Relaxed structures: MnCoS2

In MnCoS2, a fraction x of the S atoms was replaced by O. Every composition used one cell of 12 atoms with 6 of these sites, and the atoms and the lattice relaxed.

MnCoO2 (P-3m1), spin-polarized, relaxed in PBEsol (VASP):
{"group": "P-3m1", "cell": {"a": 2.769, "c": 5.245}, "sites": [["Co", "1b", 0, 0, 0.5], ["Mn", "1a", 0, 0, 0], ["O", "2d", "1/3", "2/3", 0.2206]]}
